Relaxed structures from a DFT study of Nb on Bi's site in SrBi2Ta2O9 (Cmc21)

They can include metastable forms and reference structures, such as a clean host or a free molecule. Learned potentials proposed many of the starting structures, and made any amorphous part.

A periodic cell (Bi15NbO72Sr8Ta16, charge +2), relaxed in r2SCAN:
112
Lattice="0 0 -11.1166 0 11.1055 -5.5583 12.5713 -2.7764 0" pbc="T T T"
O 10.521 8.375 -15.513
O 1.674 8.311 -15.438
O 6.281 8.493 -15.065
O 8.634 4.525 -14.124
O 3.942 7.373 -14.124
Ta 10.489 4.166 -14.013
O 0.032 6.656 -14.035
Ta 2.094 6.92 -14
Sr 0.005 9.716 -14.024
Bi 4.994 3.999 -13.483
Bi 7.495 6.832 -13.515
Bi 4.965 9.558 -13.442
O 10.471 2.674 -12.756
O 10.421 8.238 -12.763
O 2.265 5.415 -12.745
O 10.873 5.488 -12.637
O 1.703 8.261 -12.638
O 6.257 5.479 -12.309
O 6.276 8.245 -12.293
O 6.198 2.685 -12.218
O 0.011 9.988 -11.356
Sr 12.544 -1.438 -11.254
O 8.629 1.01 -11.333
O 3.918 3.341 -11.261
O 0.058 4.405 -11.321
O 8.629 6.535 -11.295
O 3.96 9.311 -11.324
Ta 2.098 9.703 -11.259
Ta 10.472 1.361 -11.249
Ta 2.107 4.078 -11.236
Sr 0.003 6.908 -11.233
Ta 10.505 6.941 -11.25
Bi 7.455 -1.142 -10.738
Bi 7.653 4.531 -10.743
Bi 5.001 7.144 -10.707
Nb 5.321 1.753 -10.606
O 1.901 -0.026 -9.975
O 10.48 2.83 -9.978
O 2.249 5.568 -9.976
O 10.441 8.397 -9.967
O 10.896 0.014 -9.869
O 1.604 2.792 -9.863
O 10.911 5.591 -9.88
O 1.707 8.351 -9.888
O 6.216 0.269 -9.584
O 6.313 2.9 -9.581
O 6.285 5.673 -9.51
O 6.272 8.437 -9.508
O 3.923 1.579 -9.233
O 8.599 -0.997 -8.575
O 8.647 4.592 -8.603
O 0.029 6.66 -8.567
Ta 10.435 -1.377 -8.475
Ta 2.068 1.356 -8.544
Ta 10.484 4.171 -8.478
Ta 2.092 6.929 -8.483
Sr 12.569 6.936 -8.459
O 3.946 7.399 -8.509
O 0.055 1.15 -8.433
Sr 0.003 4.144 -8.45
Bi 7.541 6.86 -7.934
Bi 4.918 9.539 -7.906
Bi 7.586 1.227 -7.817
Bi 5.04 4.14 -7.807
O 2.258 -0.104 -7.241
O 10.463 2.686 -7.206
O 2.149 5.451 -7.208
O 10.417 8.237 -7.193
O 10.844 -0.068 -7.089
O 1.934 2.681 -7.124
O 10.865 5.471 -7.084
O 1.672 8.239 -7.096
O 6.278 2.707 -6.765
O 6.268 -0.088 -6.73
O 6.255 5.549 -6.744
O 6.306 8.35 -6.741
O 8.617 1.042 -5.786
O 0.032 4.333 -5.819
O 12.536 7.129 -5.832
O 3.911 9.305 -5.766
Sr 0.018 1.404 -5.688
Ta 10.489 1.368 -5.69
O 4.017 3.882 -5.734
Ta 2.126 4.143 -5.685
Sr 12.569 4.115 -5.675
O 8.615 6.536 -5.749
Ta 10.48 6.905 -5.689
Ta 2.042 9.649 -5.696
Bi 7.511 -1.219 -5.115
Bi 5.005 1.589 -5.089
Bi 7.568 4.406 -5.092
Bi 4.983 7.187 -5.124
O 2.112 0.059 -4.429
O 10.524 2.83 -4.417
O 2.108 5.597 -4.404
O 10.853 0.031 -4.311
O 1.72 2.798 -4.335
O 10.895 5.566 -4.306
O 6.244 0.105 -3.926
O 6.29 2.897 -3.896
O 6.247 5.686 -3.945
O 12.563 -1.645 -2.983
O 3.932 1.784 -3.017
Ta 10.449 -1.378 -2.898
O 8.595 -0.978 -2.936
Ta 2.081 1.375 -2.902
Sr 0.004 4.141 -2.889
Bi 7.459 1.245 -2.342
O 2.129 -0.117 -1.654
O 10.888 -0.061 -1.521
O 1.669 2.704 -1.544
O 6.033 0.155 -1.009

A periodic cell (Bi35NbO162Sr18Ta36, charge +2), relaxed in r2SCAN:
252
Lattice="12.5713 8.3291 0 12.5713 -8.3291 0 0 0 -16.6749" pbc="T T T"
Bi 7.459 -1.148 -16.274
Bi 17.594 -1.149 -16.26
Bi 20.098 1.612 -16.306
Bi 7.661 4.564 -16.302
Bi 17.595 4.38 -16.249
Nb 5.335 1.759 -16.135
O 14.794 -2.75 -15.498
O 10.497 -2.709 -15.489
O 1.917 -0.012 -15.504
O 23.108 0.086 -15.484
O 14.709 2.84 -15.487
O 10.473 2.866 -15.508
O 10.921 -5.512 -15.383
O 14.183 -5.517 -15.391
O 14.3 0.035 -15.396
O 10.881 0.055 -15.383
O 10.906 5.61 -15.39
O 14.233 5.568 -15.41
O 6.284 -2.617 -15.065
O 18.866 -2.634 -15.071
O 18.881 0.141 -15.077
O 6.213 0.261 -15.137
O 6.334 2.893 -15.132
O 18.852 2.914 -15.072
O 3.938 1.601 -14.763
O 12.607 -1.632 -14.083
O 8.622 -0.995 -14.102
O 16.548 -0.988 -14.087
Ta 2.082 1.371 -14.067
O 21.204 1.771 -14.08
O 8.651 4.618 -14.127
O 16.517 4.589 -14.097
O 12.659 -7.165 -13.954
Ta 10.457 -6.909 -13.992
Sr 12.597 -4.146 -13.974
Ta 10.475 -1.368 -14.003
Ta 14.694 -1.378 -14.006
Sr 12.593 1.389 -13.988
O 12.579 3.911 -14.048
Ta 10.489 4.186 -13.992
Ta 14.663 4.18 -13.996
Sr 12.585 6.96 -13.982
Bi 7.533 -4.299 -13.487
Bi 20.133 -1.491 -13.491
Bi 17.614 1.243 -13.487
Bi 4.975 -1.565 -13.431
Bi 7.606 1.201 -13.37
Bi 17.619 -4.207 -13.331
O 2.289 -0.067 -12.753
O 14.528 -5.617 -12.653
O 10.492 -2.84 -12.714
O 14.725 -2.843 -12.724
O 23.043 -0.068 -12.729
O 10.432 2.701 -12.733
O 14.7 2.71 -12.712
O 10.882 -5.595 -12.608
O 10.894 -0.054 -12.614
O 14.3 -0.049 -12.607
O 10.897 5.509 -12.6
O 14.281 5.519 -12.619
O 6.286 -2.875 -12.289
O 18.86 -2.808 -12.29
O 6.277 -0.1 -12.28
O 18.884 -0.058 -12.29
O 6.283 2.675 -12.317
O 18.858 2.704 -12.295
O 8.638 1.001 -11.35
O 8.638 -4.511 -11.292
O 16.606 -4.4 -11.293
O 12.644 -3.973 -11.341
O 3.968 -1.802 -11.312
O 21.215 -1.751 -11.297
O 16.539 1.028 -11.277
O 12.563 1.639 -11.304
O 12.623 7.226 -11.327
Sr 12.617 -6.912 -11.209
Ta 10.48 -4.173 -11.219
Ta 14.705 -4.157 -11.211
Ta 2.111 -1.384 -11.22
Sr 12.591 -1.409 -11.204
Ta 10.518 1.382 -11.214
Ta 14.692 1.374 -11.215
Sr 12.599 4.164 -11.199
Ta 10.492 6.941 -11.218
Bi 7.546 -1.244 -10.682
Bi 17.604 -1.185 -10.682
Bi 20.124 1.569 -10.711
Bi 17.603 4.324 -10.701
Bi 5.054 1.56 -10.634
Bi 7.6 4.373 -10.627
O 2.151 0.093 -9.954
O 10.454 2.861 -9.953
O 10.533 -2.702 -9.944
O 14.685 -2.688 -9.941
O 23.074 0.087 -9.944
O 14.678 2.858 -9.94
O 10.906 -5.491 -9.833
O 14.342 -5.496 -9.839
O 10.88 0.056 -9.826
O 14.266 0.06 -9.826
O 10.911 5.619 -9.835
O 14.29 5.617 -9.829
O 6.301 -2.689 -9.506
O 18.856 -2.66 -9.501
O 6.284 0.094 -9.505
O 18.892 0.11 -9.507
O 6.337 2.88 -9.484
O 18.858 2.87 -9.51
O 8.644 4.563 -8.568
O 12.604 -7.164 -8.51
O 12.589 -1.621 -8.489
O 8.639 -1.026 -8.544
O 16.526 -0.988 -8.537
O 3.982 1.757 -8.507
O 21.217 1.784 -8.537
O 12.566 3.924 -8.513
O 16.529 4.54 -8.503
Ta 10.491 -6.914 -8.439
Sr 12.594 -4.151 -8.411
Ta 10.491 -1.375 -8.428
Ta 14.676 -1.368 -8.425
Ta 2.119 1.4 -8.425
Sr 12.587 1.397 -8.401
Ta 10.506 4.181 -8.434
Ta 14.681 4.179 -8.432
Sr 12.582 6.965 -8.413
Bi 7.553 -4.327 -7.93
Bi 17.616 -4.326 -7.902
Bi 5.029 -1.561 -7.915
Bi 20.116 -1.524 -7.916
Bi 7.557 1.214 -7.883
Bi 17.607 1.242 -7.939
O 10.461 -2.853 -7.161
O 14.713 -2.852 -7.16
O 2.125 -0.084 -7.171
O 23.04 -0.068 -7.163
O 10.462 2.7 -7.164
O 14.675 2.702 -7.158
O 14.258 5.503 -7.05
O 10.889 -5.594 -7.047
O 14.291 -5.597 -7.05
O 10.881 -0.05 -7.041
O 14.282 -0.047 -7.036
O 10.871 5.508 -7.049
O 6.306 -2.866 -6.723
O 18.848 -2.853 -6.736
O 6.28 -0.105 -6.718
O 18.873 -0.07 -6.74
O 6.315 2.692 -6.705
O 18.845 2.704 -6.737
O 16.529 -4.562 -5.715
O 8.632 -4.549 -5.74
O 12.579 -3.905 -5.729
O 3.949 -1.782 -5.75
O 21.191 -1.777 -5.731
O 8.627 1.003 -5.736
O 16.534 1.013 -5.742
O 12.577 1.628 -5.702
Ta 10.47 6.936 -5.655
Ta 14.669 6.923 -5.658
O 12.568 7.187 -5.719
Sr 12.572 -6.947 -5.638
Ta 10.482 -4.167 -5.649
Ta 14.674 -4.176 -5.646
Sr 12.585 -1.389 -5.61
Ta 10.479 1.375 -5.647
Ta 14.682 1.372 -5.643
Sr 12.571 4.153 -5.631
Bi 17.583 -1.183 -5.165
Bi 20.124 1.592 -5.158
Bi 17.596 4.347 -5.175
Bi 7.519 -1.205 -5.12
Bi 5.002 1.586 -5.127
Bi 7.538 4.358 -5.139
O 10.454 -2.689 -4.367
O 14.701 -2.701 -4.375
O 2.118 0.075 -4.394
O 23.009 0.082 -4.379
O 10.449 2.856 -4.39
O 14.72 2.865 -4.384
O 10.888 -5.496 -4.267
O 14.246 -5.507 -4.278
O 10.871 0.046 -4.252
O 14.29 0.053 -4.255
O 10.868 5.602 -4.271
O 14.267 5.602 -4.273
O 18.817 -2.672 -3.958
O 18.886 0.091 -3.955
O 18.842 2.884 -3.959
O 6.271 -2.683 -3.948
O 6.25 0.092 -3.914
O 6.277 2.89 -3.899
O 16.537 -0.971 -2.987
O 3.924 1.808 -3.01
O 21.192 1.823 -2.975
O 12.576 3.918 -2.955
O 8.608 4.538 -2.974
O 12.558 -7.207 -2.944
Ta 10.461 -6.916 -2.88
Ta 14.654 -6.934 -2.883
Sr 12.577 -4.148 -2.854
O 12.604 -1.638 -2.909
Ta 10.457 -1.363 -2.856
Ta 14.696 -1.389 -2.854
O 8.608 -0.98 -2.873
Ta 10.455 4.175 -2.882
Ta 14.661 4.173 -2.882
O 16.508 4.631 -2.918
Sr 12.554 6.94 -2.881
Sr 12.584 1.387 -2.844
Bi 7.522 -4.292 -2.399
Bi 17.563 -4.338 -2.367
Bi 4.949 -1.576 -2.358
Bi 20.063 -1.516 -2.439
Bi 17.598 1.241 -2.389
Bi 7.452 1.229 -2.332
O 10.48 -2.852 -1.592
O 14.837 -2.89 -1.593
O 2.126 -0.086 -1.611
O 22.967 -0.059 -1.594
O 10.476 2.696 -1.609
O 14.705 2.693 -1.612
O 10.887 -5.597 -1.486
O 14.236 -5.609 -1.515
O 14.299 -0.067 -1.474
O 10.896 -0.049 -1.476
O 10.828 5.496 -1.489
O 14.227 5.491 -1.501
O 6.309 -2.772 -1.175
O 18.835 -2.84 -1.199
O 18.884 -0.047 -1.192
O 18.833 2.739 -1.187
O 6.181 2.673 -1.1
O 6.051 0.137 -1.004
O 12.524 7.161 -0.251
O 8.643 -4.53 -0.17
O 12.633 -3.906 -0.181
O 3.916 -1.791 -0.193
O 8.625 1.022 -0.202
O 16.543 1.018 -0.191
O 12.594 1.627 -0.161
Sr 12.562 -6.966 -0.108
O 16.495 -4.96 -0.121
Ta 10.485 -4.177 -0.098
Ta 14.694 -4.234 -0.094
O 21.19 -1.773 -0.105
Sr 12.585 -1.395 -0.076
Ta 10.469 1.38 -0.098
Ta 14.684 1.381 -0.098
Sr 12.555 4.138 -0.091
Ta 10.507 6.943 -0.102
Ta 14.64 6.896 -0.121

A periodic cell (Bi15NbO72Sr8Ta16, charge +2), relaxed in HSE06:
112
Lattice="0 0 -11.1166 0 11.1055 -5.5583 12.5713 -2.7764 0" pbc="T T T"
O 10.55 8.356 -15.507
O 6.242 8.528 -15.079
O 8.669 4.513 -14.151
O 3.912 7.357 -14.154
Ta 10.514 4.162 -14.017
O 0.031 6.657 -14.045
Ta 2.075 6.919 -14.001
Sr 0.005 9.718 -14.033
Bi 7.484 6.824 -13.474
Bi 4.978 3.979 -13.397
Bi 4.97 9.556 -13.394
O 10.441 8.254 -12.754
O 10.489 2.691 -12.747
O 2.235 5.437 -12.734
O 10.889 5.497 -12.661
O 1.693 8.27 -12.66
O 6.304 5.431 -12.331
O 6.237 8.201 -12.313
O 6.14 2.622 -12.206
O 0.012 9.987 -11.37
Sr 12.546 -1.443 -11.267
O 8.66 1.005 -11.349
Ta 10.491 1.361 -11.251
O 3.896 3.386 -11.273
O 0.054 4.402 -11.333
O 8.661 6.517 -11.306
Ta 10.529 6.941 -11.256
O 3.932 9.315 -11.338
Ta 2.084 9.704 -11.259
Ta 2.091 4.084 -11.237
Sr 0.004 6.902 -11.242
Bi 7.439 -1.141 -10.697
Bi 7.669 4.568 -10.699
Bi 5.008 7.157 -10.646
Nb 5.319 1.766 -10.542
O 1.896 -0.042 -9.969
O 10.503 2.809 -9.969
O 2.211 5.554 -9.966
O 10.465 8.375 -9.962
O 10.913 0 -9.89
O 1.592 2.783 -9.886
O 10.924 5.582 -9.903
O 1.694 8.344 -9.909
O 6.23 0.296 -9.61
O 6.28 2.924 -9.571
O 6.337 5.733 -9.534
O 6.245 8.485 -9.526
O 3.9 1.587 -9.251
O 8.629 -1.017 -8.61
O 8.685 4.585 -8.612
O 0.032 6.664 -8.578
Ta 10.445 -1.378 -8.484
Ta 2.043 1.355 -8.544
Sr 0.002 4.148 -8.465
Ta 10.506 4.168 -8.48
Ta 2.076 6.929 -8.486
O 3.922 7.392 -8.53
Sr -0.001 9.715 -8.469
O 0.063 1.15 -8.443
Bi 7.532 6.849 -7.87
Bi 7.56 1.232 -7.76
Bi 4.921 9.536 -7.847
Bi 5.035 4.122 -7.729
O 2.237 -0.082 -7.231
O 1.926 2.7 -7.153
O 10.494 2.706 -7.197
O 2.123 5.478 -7.195
O 10.442 8.258 -7.185
O 10.85 -0.06 -7.113
O 10.885 5.484 -7.107
O 1.661 8.253 -7.119
O 6.246 2.671 -6.759
O 6.274 5.516 -6.752
O 6.285 8.32 -6.751
O 6.295 -0.129 -6.745
O 8.643 1.066 -5.807
O 3.989 3.903 -5.755
O 0.033 4.326 -5.836
O 8.65 6.536 -5.77
O 12.541 7.129 -5.844
O 3.881 9.301 -5.795
Sr 0.016 1.399 -5.702
Ta 10.508 1.368 -5.697
Ta 2.1 4.147 -5.687
Sr 12.57 4.111 -5.69
Ta 10.502 6.904 -5.693
Ta 2.024 9.649 -5.698
Bi 7.506 -1.202 -5.056
Bi 4.98 7.192 -5.073
Bi 5.006 1.598 -5.015
Bi 7.562 4.413 -5.029
O 2.091 0.04 -4.421
O 1.712 2.786 -4.36
O 10.554 2.809 -4.411
O 2.076 5.576 -4.395
O 10.865 0.019 -4.336
O 10.91 5.556 -4.327
O 1.659 8.302 -4.342
O 6.289 5.737 -3.953
O 6.281 0.153 -3.94
O 6.251 2.938 -3.877
O 12.564 -1.644 -2.996
O 8.626 -0.986 -2.964
O 3.904 1.77 -3.022
Ta 10.47 -1.38 -2.902
Ta 2.058 1.371 -2.901
Sr 0.004 4.144 -2.897
Bi 7.45 1.223 -2.28
O 2.103 -0.095 -1.644
O 1.659 2.715 -1.566
O 10.899 -0.053 -1.544
O 6.068 0.092 -1.039

A periodic cell (Bi15NbO72Sr8Ta16, charge +1, net moment 1 μB), relaxed in HSE06:
112
Lattice="0 0 -11.1166 0 11.1055 -5.5583 12.5713 -2.7764 0" pbc="T T T"
O 10.555 8.357 -15.511
O 6.241 8.522 -15.087
O 3.911 7.354 -14.161
O 8.666 4.521 -14.149
Ta 10.508 4.163 -14.018
O 0.024 6.662 -14.045
Ta 2.077 6.926 -14.009
Sr 0.001 9.716 -14.027
Bi 4.981 3.969 -13.37
Bi 7.494 6.804 -13.439
Bi 5.004 9.58 -13.41
O 10.462 8.254 -12.758
O 10.471 2.696 -12.746
O 2.206 5.448 -12.737
O 10.887 5.499 -12.658
O 1.695 8.274 -12.663
O 6.289 5.44 -12.308
O 6.235 8.208 -12.32
O 6.207 2.666 -12.199
O 0.022 9.985 -11.37
Sr 12.545 -1.437 -11.271
O 8.662 1 -11.342
O 3.893 3.49 -11.286
O 0.026 4.415 -11.341
O 8.654 6.56 -11.324
Ta 10.497 6.935 -11.255
O 3.931 9.318 -11.343
Ta 2.081 9.708 -11.259
Ta 10.498 1.364 -11.25
Ta 2.094 4.101 -11.238
Sr 0.004 6.914 -11.24
Bi 7.468 -1.147 -10.673
Bi 7.581 4.441 -10.663
Bi 5.009 7.171 -10.657
Nb 5.26 1.675 -10.571
O 1.892 -0.038 -9.97
O 10.494 2.811 -9.962
O 2.18 5.573 -9.963
O 10.485 8.377 -9.962
O 10.916 0.004 -9.886
O 1.589 2.793 -9.888
O 10.914 5.581 -9.897
O 1.69 8.351 -9.905
O 6.311 0.265 -9.546
O 6.336 2.938 -9.535
O 6.31 5.723 -9.514
O 6.246 8.487 -9.532
O 3.892 1.579 -9.221
O 8.637 -1.042 -8.615
O 8.672 4.572 -8.586
O 0.024 6.669 -8.571
Ta 10.455 -1.382 -8.481
O 0.055 1.151 -8.452
Ta 2.036 1.359 -8.54
Sr -0.001 4.157 -8.453
Ta 10.494 4.169 -8.476
Ta 2.076 6.933 -8.483
Sr 12.564 6.94 -8.475
O 3.915 7.402 -8.534
Bi 7.538 1.265 -7.851
Bi 7.532 6.841 -7.886
Bi 4.939 9.538 -7.853
Bi 5.086 4.093 -7.84
O 2.227 -0.074 -7.231
O 1.899 2.701 -7.153
O 10.488 2.705 -7.189
O 2.121 5.483 -7.192
O 10.447 8.257 -7.186
O 10.849 -0.059 -7.109
O 10.885 5.484 -7.105
O 1.653 8.259 -7.116
O 6.309 -0.108 -6.757
O 6.243 2.663 -6.772
O 6.293 5.483 -6.778
O 6.279 8.297 -6.763
O 12.541 7.138 -5.851
O 8.649 1.044 -5.754
O 3.983 3.867 -5.764
O 0.036 4.327 -5.832
O 8.649 6.54 -5.778
O 3.881 9.306 -5.788
Sr 0.013 1.398 -5.694
Ta 10.492 1.364 -5.691
Ta 2.118 4.145 -5.691
Sr 12.567 4.103 -5.692
Ta 10.498 6.905 -5.695
Ta 2.024 9.651 -5.701
Bi 7.519 -1.168 -5.065
Bi 4.995 7.176 -5.07
Bi 5.015 1.616 -5.037
Bi 7.549 4.404 -5.04
O 2.099 0.046 -4.417
O 1.709 2.786 -4.353
O 10.556 2.814 -4.406
O 2.078 5.58 -4.397
O 10.887 0.017 -4.328
O 10.911 5.56 -4.326
O 1.648 8.306 -4.342
O 6.298 5.734 -3.962
O 6.279 0.153 -3.93
O 6.257 2.931 -3.89
O 8.633 -1.003 -2.978
O 0.003 1.128 -2.985
O 3.91 1.783 -3.012
Ta 10.472 -1.38 -2.906
Ta 2.066 1.379 -2.901
Sr 0.006 4.15 -2.905
Bi 7.444 1.251 -2.265
O 2.113 -0.09 -1.639
O 1.659 2.72 -1.559
O 10.898 -0.054 -1.544
O 6.065 0.094 -1.018

A periodic cell (Bi15NbO72Sr8Ta16, charge +1, net moment 1 μB), relaxed in DD-RSH-CAM:
112
Lattice="0 0 -11.1166 0 11.1055 -5.5583 12.5713 -2.7764 0" pbc="T T T"
O 10.589 8.337 -15.503
O 6.203 8.564 -15.091
O 8.691 4.504 -14.174
O 3.886 7.328 -14.181
O 0.022 6.676 -14.058
Ta 10.528 4.16 -14.025
Ta 2.058 6.925 -14.016
Sr -0.001 9.717 -14.037
Bi 7.499 6.789 -13.384
Bi 5 9.568 -13.357
Bi 4.97 3.959 -13.311
O 10.504 2.715 -12.735
O 2.163 5.469 -12.726
O 10.893 5.509 -12.68
O 1.692 8.283 -12.684
O 10.499 8.274 -12.745
O 6.318 5.393 -12.317
O 6.205 8.168 -12.328
O 6.158 2.616 -12.184
O 8.686 1.01 -11.367
O 0.024 4.398 -11.351
O 3.905 9.325 -11.358
O 0.023 9.967 -11.38
Sr 12.547 -1.443 -11.289
Ta 10.519 1.363 -11.257
O 3.873 3.521 -11.302
O 8.681 6.566 -11.343
Sr 0.003 6.909 -11.255
Ta 10.515 6.932 -11.261
Ta 2.063 9.705 -11.262
Ta 2.071 4.101 -11.245
Bi 7.464 -1.143 -10.628
Bi 7.58 4.451 -10.608
Bi 5.014 7.189 -10.603
Nb 5.262 1.687 -10.519
O 1.877 -0.054 -9.962
O 10.524 2.786 -9.95
O 2.131 5.552 -9.953
O 10.521 8.354 -9.951
O 10.919 -0.009 -9.908
O 1.587 2.781 -9.912
O 10.919 5.568 -9.918
O 1.684 8.339 -9.925
O 6.349 0.304 -9.549
O 6.3 2.987 -9.523
O 6.348 5.774 -9.525
O 6.212 8.539 -9.539
O 3.877 1.577 -9.234
O 8.663 -1.061 -8.638
O 8.697 4.556 -8.601
O 0.021 6.684 -8.581
O 3.89 7.388 -8.555
Ta 10.473 -1.385 -8.489
O 0.057 1.16 -8.47
Ta 2.017 1.358 -8.547
Sr 0.001 4.158 -8.468
Ta 10.514 4.168 -8.481
Ta 2.057 6.933 -8.488
Sr 12.564 6.943 -8.488
Bi 7.533 1.256 -7.792
Bi 5.08 4.092 -7.781
Bi 7.535 6.836 -7.837
Bi 4.938 9.539 -7.799
O 2.188 -0.052 -7.219
O 1.89 2.715 -7.18
O 10.531 2.726 -7.177
O 2.082 5.507 -7.18
O 10.485 8.279 -7.175
O 10.857 -0.049 -7.133
O 10.892 5.498 -7.126
O 1.649 8.27 -7.138
O 6.332 -0.148 -6.764
O 6.209 2.629 -6.771
O 6.323 5.458 -6.779
O 6.253 8.267 -6.765
O 12.546 7.123 -5.858
O 8.677 1.056 -5.775
O 3.955 3.882 -5.784
O 0.037 4.31 -5.843
O 8.677 6.552 -5.798
O 3.856 9.312 -5.811
Sr 0.012 1.39 -5.71
Ta 10.512 1.363 -5.699
Ta 2.096 4.144 -5.697
Sr 12.567 4.099 -5.707
Ta 10.518 6.903 -5.701
Ta 2.008 9.652 -5.707
Bi 7.517 -1.156 -5.016
Bi 5.013 1.627 -4.982
Bi 7.546 4.409 -4.993
Bi 4.995 7.183 -5.029
O 2.066 0.024 -4.406
O 10.891 0.004 -4.351
O 1.71 2.772 -4.375
O 10.59 2.791 -4.396
O 2.04 5.556 -4.386
O 1.645 8.297 -4.362
O 10.916 5.55 -4.347
O 6.333 5.779 -3.967
O 6.312 0.198 -3.937
O 6.226 2.973 -3.886
O 8.659 -1.01 -2.999
O 0.004 1.145 -2.996
O 3.889 1.768 -3.023
Ta 10.492 -1.381 -2.913
Ta 2.05 1.376 -2.906
Sr 0.006 4.152 -2.919
Bi 7.439 1.236 -2.21
O 2.073 -0.068 -1.629
O 10.903 -0.042 -1.566
O 1.658 2.732 -1.581
O 6.094 0.053 -1.026

A periodic cell (Bi15NbO72Sr8Ta16, charge +2), relaxed in HSE06:
112
Lattice="0 0 -11.1166 0 11.1055 -5.5583 12.5713 -2.7764 0" pbc="T T T"
O 10.53 8.375 -15.5
O 1.68 8.328 -15.438
O 6.221 8.511 -15.098
O 8.661 4.52 -14.147
O 3.91 7.345 -14.115
Ta 10.508 4.166 -14.005
O 0.012 6.68 -14.042
Ta 2.081 6.928 -13.988
Sr 0.002 9.72 -14.025
Bi 7.462 6.792 -13.517
Bi 4.999 3.88 -13.382
Bi 4.945 9.506 -13.425
O 10.48 2.693 -12.743
O 2.198 5.444 -12.721
O 10.435 8.261 -12.745
O 10.873 5.504 -12.649
O 1.688 8.278 -12.645
O 6.341 5.353 -12.351
O 6.222 8.173 -12.336
O 6.034 2.417 -12.168
O 8.662 0.961 -11.398
O 0.006 9.978 -11.362
O 0.029 4.4 -11.333
O 8.663 6.529 -11.273
Ta 10.535 6.953 -11.253
O 3.933 9.329 -11.349
Sr 12.545 -1.438 -11.245
Ta 10.48 1.366 -11.243
O 3.886 3.441 -11.171
Ta 2.052 4.099 -11.217
Sr 0.005 6.914 -11.232
Ta 2.09 9.702 -11.245
Bi 7.416 -1.167 -10.773
Bi 7.732 4.6 -10.697
Bi 5.021 7.108 -10.644
Nb 5.229 1.955 -10.405
O 1.977 0 -9.962
O 10.473 2.819 -9.966
O 2.139 5.562 -9.962
O 10.484 8.387 -9.96
O 10.897 0.013 -9.876
O 6.113 0.35 -9.892
O 1.565 2.791 -9.873
O 10.929 5.588 -9.895
O 1.707 8.354 -9.888
O 6.372 5.755 -9.555
O 6.244 8.499 -9.555
O 6.296 3.029 -9.459
O 3.889 1.745 -9.025
O 8.616 -0.977 -8.553
O 8.694 4.627 -8.591
O 0.019 6.682 -8.569
O 3.939 7.27 -8.567
Ta 10.417 -1.363 -8.472
Ta 2.015 1.371 -8.498
Ta 10.522 4.185 -8.468
Ta 2.081 6.933 -8.466
O 0.048 1.141 -8.448
Sr 12.563 1.39 -8.45
Sr 0.012 9.72 -8.45
Bi 4.965 9.507 -7.917
Bi 7.578 6.813 -7.849
Bi 7.583 1.241 -7.746
Bi 5.011 4.142 -7.688
O 2.203 -0.073 -7.211
O 10.495 2.717 -7.199
O 2.1 5.479 -7.182
O 10.444 8.273 -7.181
O 10.869 -0.05 -7.103
O 1.852 2.717 -7.108
O 10.898 5.501 -7.093
O 1.692 8.26 -7.108
O 6.286 -0.138 -6.831
O 6.25 2.673 -6.717
O 6.31 5.486 -6.738
O 6.241 8.207 -6.747
O 8.646 1.074 -5.856
O 0.014 4.364 -5.818
O 8.659 6.546 -5.776
O 12.555 7.143 -5.808
O 3.907 9.317 -5.797
Sr 0.01 1.393 -5.693
Ta 10.53 1.381 -5.691
O 3.968 3.917 -5.732
Ta 2.084 4.156 -5.666
Sr 0.009 6.918 -5.669
Ta 10.507 6.915 -5.675
Ta 2.066 9.673 -5.679
Bi 7.509 -1.243 -5.141
Bi 5.005 1.576 -5.058
Bi 4.979 7.17 -5.112
Bi 7.553 4.363 -5.019
O 2.076 0.048 -4.412
O 10.53 2.823 -4.408
O 2.049 5.594 -4.381
O 10.885 0.041 -4.337
O 1.698 2.801 -4.336
O 10.899 5.571 -4.314
O 6.324 0.171 -4.072
O 6.284 5.728 -3.974
O 6.229 2.937 -3.889
O 8.66 -0.933 -3.057
O 12.561 -1.629 -2.994
O 3.908 1.746 -3.037
Ta 10.5 -1.377 -2.904
Ta 2.065 1.374 -2.895
Sr 0.007 4.163 -2.885
Bi 7.557 1.126 -2.367
O 2.081 -0.085 -1.635
O 1.68 2.721 -1.55
O 10.903 -0.049 -1.543
O 6.362 -0.271 -1.388
